Relaxed structures: Sb2AsS2

In Sb2AsS2, a fraction x of the As atoms was replaced by P. Every composition used one cell of 10 atoms with 2 of these sites, and the atoms and the lattice relaxed.

Sb4AsPS4 (Cm), relaxed in r2SCAN+D3(BJ):
{"group": "Cm", "cell": {"a": 10.775, "b": 3.914, "c": 12.466, "beta": 114.26}, "sites": [["As", "2a", 0.3883, 0.5, 0.4916], ["P", "2a", 0.1131, 0, 0.5146], ["S", "2a", 0.0308, 0.5, 0.7352], ["S", "2a", 0.1751, 0.5, 0.0753], ["S", "2a", 0.3253, 0, 0.9235], ["S", "2a", 0.4688, 0, 0.2642], ["Sb", "2a", 0.0889, 0, 0.8983], ["Sb", "2a", 0.216, 0.5, 0.6632], ["Sb", "2a", 0.2816, 0, 0.3328], ["Sb", "2a", 0.412, 0.5, 0.1014]]}

Sb4AsPS4 (Cm), relaxed in rVV10:
{"group": "Cm", "cell": {"a": 10.895, "b": 4.005, "c": 12.657, "beta": 114.29}, "sites": [["As", "2a", 0.3882, 0.5, 0.4923], ["P", "2a", 0.1147, 0, 0.5146], ["S", "2a", 0.0268, 0.5, 0.7331], ["S", "2a", 0.1727, 0.5, 0.076], ["S", "2a", 0.3274, 0, 0.922], ["S", "2a", 0.4719, 0, 0.2658], ["Sb", "2a", 0.0892, 0, 0.8968], ["Sb", "2a", 0.2168, 0.5, 0.664], ["Sb", "2a", 0.2805, 0, 0.3323], ["Sb", "2a", 0.4118, 0.5, 0.103]]}

Sb4AsPS4 (Cm), relaxed in HSE06+D3(BJ):
{"group": "Cm", "cell": {"a": 10.4, "b": 3.883, "c": 11.969, "beta": 114.21}, "sites": [["As", "2a", 0.3871, 0.5, 0.4933], ["P", "2a", 0.1168, 0, 0.5129], ["S", "2a", 0.0239, 0.5, 0.7313], ["S", "2a", 0.1763, 0.5, 0.0802], ["S", "2a", 0.3233, 0, 0.918], ["S", "2a", 0.4747, 0, 0.2676], ["Sb", "2a", 0.0818, 0, 0.8974], ["Sb", "2a", 0.2232, 0.5, 0.6661], ["Sb", "2a", 0.2743, 0, 0.3307], ["Sb", "2a", 0.4187, 0.5, 0.1024]]}

Sb2PS2 (C2/m), relaxed in r2SCAN+D3(BJ):
{"group": "C2/m", "cell": {"a": 10.674, "b": 3.884, "c": 12.388, "beta": 114.01}, "sites": [["P", "4i", 0.1072, 0, 0.5108], ["S", "4i", 0.0282, 0.5, 0.7336], ["S", "4i", 0.1747, 0.5, 0.0773], ["Sb", "4i", 0.0871, 0, 0.8978], ["Sb", "4i", 0.2143, 0.5, 0.66]]}

Sb2PS2 (C2/m), relaxed in rVV10:
{"group": "C2/m", "cell": {"a": 10.786, "b": 3.972, "c": 12.586, "beta": 113.94}, "sites": [["P", "4i", 0.1074, 0, 0.5102], ["S", "4i", 0.0245, 0.5, 0.7319], ["S", "4i", 0.1724, 0.5, 0.0784], ["Sb", "4i", 0.0874, 0, 0.8963], ["Sb", "4i", 0.2146, 0.5, 0.66]]}

Sb2PS2 (C2/m), relaxed in HSE06+D3(BJ):
{"group": "C2/m", "cell": {"a": 10.303, "b": 3.855, "c": 11.903, "beta": 114.09}, "sites": [["P", "4i", 0.1098, 0, 0.5092], ["S", "4i", 0.0221, 0.5, 0.7293], ["S", "4i", 0.176, 0.5, 0.0821], ["Sb", "4i", 0.0802, 0, 0.8964], ["Sb", "4i", 0.222, 0.5, 0.6623]]}
